Relaxed structures: SiGe

In SiGe, one Si atom in 12 (site 1 of 3) was replaced by B or Co. All runs used one cell of 24 atoms, in which the atoms and the lattice relaxed.

B substituting for Si (site 1 of 3) in SiGe (P3m1), 1 in 12, relaxed in PBE (GPAW):
{"group": "P3m1", "cell": {"a": 7.839, "c": 9.612}, "sites": [["B", "1a", 0, 0, 0.7453], ["Ge", "1b", "1/3", "2/3", 0.155], ["Ge", "1b", "1/3", "2/3", 0.4153], ["Ge", "1c", "2/3", "1/3", 0.8317], ["Ge", "3d", 0.1509, 0.3017, 0.8224], ["Ge", "3d", 0.3252, 0.1626, 0.4255], ["Ge", "3d", 0.3298, 0.1649, 0.1677], ["Si", "1a", 0, 0, 0.5333], ["Si", "1c", "2/3", "1/3", 0.0847], ["Si", "3d", 0.0049, 0.5024, 0.7493], ["Si", "3d", 0.1646, 0.3292, 0.0742], ["Si", "3d", 0.5004, 0.0007, 0.5058]]}

Co substituting for Si (site 1 of 3) in SiGe (P3m1), 1 in 12, spin-polarized, relaxed in PBE (GPAW):
{"group": "P3m1", "cell": {"a": 7.937, "c": 9.595}, "sites": [["Co", "1a", 0, 0, 0.7538], ["Ge", "1b", "1/3", "2/3", 0.1585], ["Ge", "1b", "1/3", "2/3", 0.4206], ["Ge", "1c", "2/3", "1/3", 0.8306], ["Ge", "3d", 0.1614, 0.3227, 0.8237], ["Ge", "3d", 0.3291, 0.1646, 0.4254], ["Ge", "3d", 0.3311, 0.1656, 0.1647], ["Si", "1a", 0, 0, 0.5233], ["Si", "1c", "2/3", "1/3", 0.0855], ["Si", "3d", 0.0004, 0.5002, 0.748], ["Si", "3d", 0.1655, 0.3311, 0.0778], ["Si", "3d", 0.5004, 0.0008, 0.503]]}
